Relaxed structures: LaSb

One point defect at a time was put into LaSb: Sb vacancy; La vacancy; Sb interstitial. The perfect cell has 32 atoms. Its lattice was held, and the atoms relaxed.

A neutral Sb vacancy in LaSb (Fm-3m), 32-atom cell, relaxed in r2SCAN (VASP):
{"group": "Im-3m", "cell": {"a": 13.121}, "sites": [["La", "8c", 0.25, 0.25, 0.25], ["La", "12d", 0, 0.25, 0.5], ["La", "12e", 0, 0, 0.2551], ["Sb", "6b", 0, 0, 0.5], ["Sb", "24h", 0, 0.2487, 0.2487]]}

A neutral Sb vacancy in LaSb (Fm-3m), 32-atom cell, relaxed in PBE (VASP):
{"group": "Im-3m", "cell": {"a": 13.091}, "sites": [["La", "8c", 0.25, 0.25, 0.25], ["La", "12d", 0, 0.25, 0.5], ["La", "12e", 0, 0, 0.256], ["Sb", "6b", 0, 0, 0.5], ["Sb", "24h", 0, 0.2487, 0.2487]]}

A neutral Sb vacancy in LaSb (Fm-3m), 32-atom cell, relaxed in LDA (CP2K):
{"group": "Im-3m", "cell": {"a": 12.826}, "sites": [["La", "8c", 0.25, 0.25, 0.25], ["La", "12d", 0, 0.25, 0.5], ["La", "12e", 0, 0, 0.2554], ["Sb", "6b", 0, 0, 0.5], ["Sb", "24h", 0, 0.249, 0.249]]}

A neutral La vacancy in LaSb (Fm-3m), 32-atom cell, relaxed in r2SCAN (VASP):
{"group": "Im-3m", "cell": {"a": 13.121}, "sites": [["La", "6b", 0, 0, 0.5], ["La", "24h", 0, 0.2484, 0.2484], ["Sb", "8c", 0.25, 0.25, 0.25], ["Sb", "12d", 0, 0.25, 0.5], ["Sb", "12e", 0, 0, 0.2535]]}

A neutral La vacancy in LaSb (Fm-3m), 32-atom cell, relaxed in PBE (VASP):
{"group": "Im-3m", "cell": {"a": 13.091}, "sites": [["La", "6b", 0, 0, 0.5], ["La", "24h", 0, 0.2487, 0.2487], ["Sb", "8c", 0.25, 0.25, 0.25], ["Sb", "12d", 0, 0.25, 0.5], ["Sb", "12e", 0, 0, 0.2526]]}

A neutral La vacancy in LaSb (Fm-3m), 32-atom cell, relaxed in LDA (CP2K):
{"group": "Im-3m", "cell": {"a": 12.826}, "sites": [["La", "6b", 0, 0, 0.5], ["La", "24h", 0, 0.2489, 0.2489], ["Sb", "8c", 0.25, 0.25, 0.25], ["Sb", "12d", 0, 0.25, 0.5], ["Sb", "12e", 0, 0, 0.2505]]}

A neutral Sb interstitial in LaSb (Fm-3m), 32-atom cell, relaxed in r2SCAN (VASP):
{"group": "I-43m", "cell": {"a": 13.121}, "sites": [["La", "8c", 0.137, 0.137, 0.863], ["La", "24g", 0.123, 0.123, 0.3759], ["Sb", "2a", 0, 0, 0], ["Sb", "8c", 0.1312, 0.1312, 0.1312], ["Sb", "24g", 0.121, 0.3735, 0.3735]]}

A neutral Sb interstitial in LaSb (Fm-3m), 32-atom cell, relaxed in PBE (VASP):
{"group": "I-43m", "cell": {"a": 13.091}, "sites": [["La", "8c", 0.1376, 0.1376, 0.8624], ["La", "24g", 0.1227, 0.1227, 0.376], ["Sb", "2a", 0, 0, 0], ["Sb", "8c", 0.131, 0.131, 0.131], ["Sb", "24g", 0.1206, 0.3731, 0.3731]]}

A neutral Sb interstitial in LaSb (Fm-3m), 32-atom cell, relaxed in LDA (CP2K):
{"group": "I-43m", "cell": {"a": 12.826}, "sites": [["La", "8c", 0.138, 0.138, 0.862], ["La", "24g", 0.1223, 0.1223, 0.3757], ["Sb", "2a", 0, 0, 0], ["Sb", "8c", 0.1305, 0.1305, 0.1305], ["Sb", "24g", 0.1203, 0.3727, 0.3727]]}
